Relaxed structures: CrGe2F6

One point defect at a time was put into CrGe2F6: F vacancy (site 2 of 3); Cr vacancy; Cu interstitial. The perfect cell has 36 atoms. Its lattice was held, and the atoms relaxed.

CrGe2F6 (P-1), spin-polarized, relaxed in r2SCAN+rVV10:
{"group": "P-1", "cell": {"a": 4.873, "b": 4.93, "c": 6.212, "alpha": 85.69, "beta": 88.07, "gamma": 70.06}, "sites": [["Cr", "1a", 0, 0, 0], ["F", "2i", 0.209, 0.7192, 0.2384], ["F", "2i", 0.2434, 0.2382, 0.0581], ["F", "2i", 0.3087, 0.7293, 0.7368], ["Ge", "2i", 0.3114, 0.3252, 0.3384]]}

CrGe2F6 (P-1), spin-polarized, relaxed in rVV10:
{"group": "P-1", "cell": {"a": 4.896, "b": 5.051, "c": 6.176, "alpha": 86.81, "beta": 88.02, "gamma": 70.63}, "sites": [["Cr", "1a", 0, 0, 0], ["F", "2i", 0.2412, 0.243, 0.0439], ["F", "2i", 0.2556, 0.8068, 0.7555], ["F", "2i", 0.2867, 0.6779, 0.2747], ["Ge", "2i", 0.338, 0.2962, 0.3393]]}

A neutral F vacancy (site 2 of 3) in CrGe2F6 (P-1), 36-atom cell, spin-polarized, relaxed in r2SCAN+rVV10:
35
Lattice="-6.3759 -2.9522 4.8424 -6.0461 2.7894 -4.8318 -0.6126 -9.8071 0.8213" pbc="T T T"
Cr -6.564 -6.841 -3.913
F -5.867 -0.48 -3.413
F -7.997 -2.879 -2.922
F -7.983 -7.447 -2.64
F -4.518 0.611 -1.465
Ge -2.255 -2.283 -1.299
Ge -8.43 -2.349 -1.229
F -5.041 -4.415 -1.103
Ge -8.641 -7.21 -0.87
Ge -2.553 -7.097 -0.898
F -6.65 -1.755 -0.945
F -7.95 -4.065 -0.599
F -1.732 -3.964 -0.6
F -6.906 -6.65 -0.484
F -8.125 -8.958 -0.407
F -1.943 -8.736 -0.097
Cr -6.515 -4.965 0.485
Cr -6.809 -9.879 0.825
F -11.002 -1.119 1.043
F -4.832 -0.986 1.196
F -11.387 -6.129 1.395
F -6.089 -3.257 1.387
F -5.061 -5.864 1.532
Ge -10.476 -2.841 1.666
F -6.336 -8.199 1.764
F -8.19 -5.747 1.84
Ge -4.351 -2.713 1.75
Ge -11.091 -7.953 2.002
Ge -4.552 -7.612 2.053
F -8.466 -10.681 2.29
F -4.938 -2.349 3.5
F -4.964 -7.181 3.778
F -6.918 -4.605 3.8
F -7.153 -9.467 4.171
Cr -6.672 -7.864 5.233

A neutral F vacancy (site 2 of 3) in CrGe2F6 (P-1), 36-atom cell, spin-polarized, relaxed in rVV10:
35
Lattice="-6.1823 -2.7949 4.8794 -6.1677 2.8641 -5.1345 -0.4091 -9.7516 0.7863" pbc="T T T"
Cr -6.529 -6.68 -4.202
F -6.047 -0.373 -3.678
F -8.011 -2.815 -3.157
F -7.922 -7.226 -2.863
F -4.454 0.669 -1.686
F -4.914 -4.359 -1.396
Ge -2.262 -2.254 -1.377
Ge -8.345 -2.239 -1.398
F -6.488 -1.673 -1.117
Ge -8.499 -7.056 -0.95
Ge -2.444 -7.039 -1.004
F -6.672 -6.534 -0.659
F -7.849 -4.015 -0.741
F -1.769 -4 -0.619
F -7.951 -8.883 -0.547
F -1.83 -8.687 -0.078
Cr -6.129 0.023 -0.128
Cr -6.315 -4.824 0.29
F -10.901 -0.801 0.817
F -11.189 -5.771 1.069
F -4.688 -0.817 1.058
F -4.809 -5.636 1.338
F -6 -3.132 1.29
Ge -10.377 -2.615 1.391
F -6.163 -8.032 1.628
Ge -10.849 -7.685 1.644
F -7.941 -5.527 1.747
Ge -4.216 -2.584 1.707
Ge -4.305 -7.451 1.921
F -8.227 -10.563 2.183
F -4.805 -2.185 3.514
F -4.662 -6.956 3.7
F -6.695 -4.426 3.872
F -6.778 -9.26 4.087
Cr -6.424 -7.659 5.221

A neutral Cr vacancy in CrGe2F6 (P-1), 36-atom cell, spin-polarized, relaxed in r2SCAN+rVV10:
{"group": "P-1", "cell": {"a": 8.227, "b": 8.533, "c": 9.746, "alpha": 110.46, "beta": 114.42, "gamma": 95.65}, "sites": [["Cr", "1b", 0, 0, 0.5], ["Cr", "1e", 0.5, 0.5, 0], ["Cr", "1h", 0.5, 0.5, 0.5], ["F", "2i", 0.0229, 0.8258, 0.581], ["F", "2i", 0.0284, 0.3395, 0.9802], ["F", "2i", 0.0782, 0.1753, 0.7191], ["F", "2i", 0.16, 0.0635, 0.2527], ["F", "2i", 0.2474, 0.5104, 0.9139], ["F", "2i", 0.2499, 0.408, 0.4625], ["F", "2i", 0.2581, 0.0363, 0.555], ["F", "2i", 0.3523, 0.0103, 0.0394], ["F", "2i", 0.405, 0.334, 0.2651], ["F", "2i", 0.4418, 0.28, 0.0012], ["F", "2i", 0.4591, 0.3747, 0.7774], ["F", "2i", 0.4679, 0.7933, 0.4642], ["Ge", "2i", 0.0116, 0.6267, 0.2003], ["Ge", "2i", 0.0407, 0.2242, 0.259], ["Ge", "2i", 0.4553, 0.7976, 0.8214], ["Ge", "2i", 0.4785, 0.8458, 0.3033]]}

A neutral Cr vacancy in CrGe2F6 (P-1), 36-atom cell, spin-polarized, relaxed in rVV10:
{"group": "P-1", "cell": {"a": 8.357, "b": 8.521, "c": 9.792, "alpha": 110.66, "beta": 114.26, "gamma": 94.08}, "sites": [["Cr", "1b", 0, 0, 0.5], ["Cr", "1e", 0.5, 0.5, 0], ["Cr", "1h", 0.5, 0.5, 0.5], ["F", "2i", 0.0228, 0.1984, 0.4431], ["F", "2i", 0.0532, 0.675, 0.0474], ["F", "2i", 0.0571, 0.1478, 0.7297], ["F", "2i", 0.2154, 0.082, 0.2583], ["F", "2i", 0.2426, 0.4309, 0.4271], ["F", "2i", 0.278, 0.4346, 0.0044], ["F", "2i", 0.3413, 0.005, 0.5406], ["F", "2i", 0.3519, 0.0507, 0.0093], ["F", "2i", 0.3937, 0.669, 0.9234], ["F", "2i", 0.4039, 0.3269, 0.776], ["F", "2i", 0.4529, 0.3635, 0.277], ["F", "2i", 0.456, 0.6962, 0.4448], ["Ge", "2i", 0.0283, 0.3848, 0.8224], ["Ge", "2i", 0.0473, 0.2064, 0.2498], ["Ge", "2i", 0.428, 0.8163, 0.809], ["Ge", "2i", 0.4424, 0.8245, 0.3037]]}
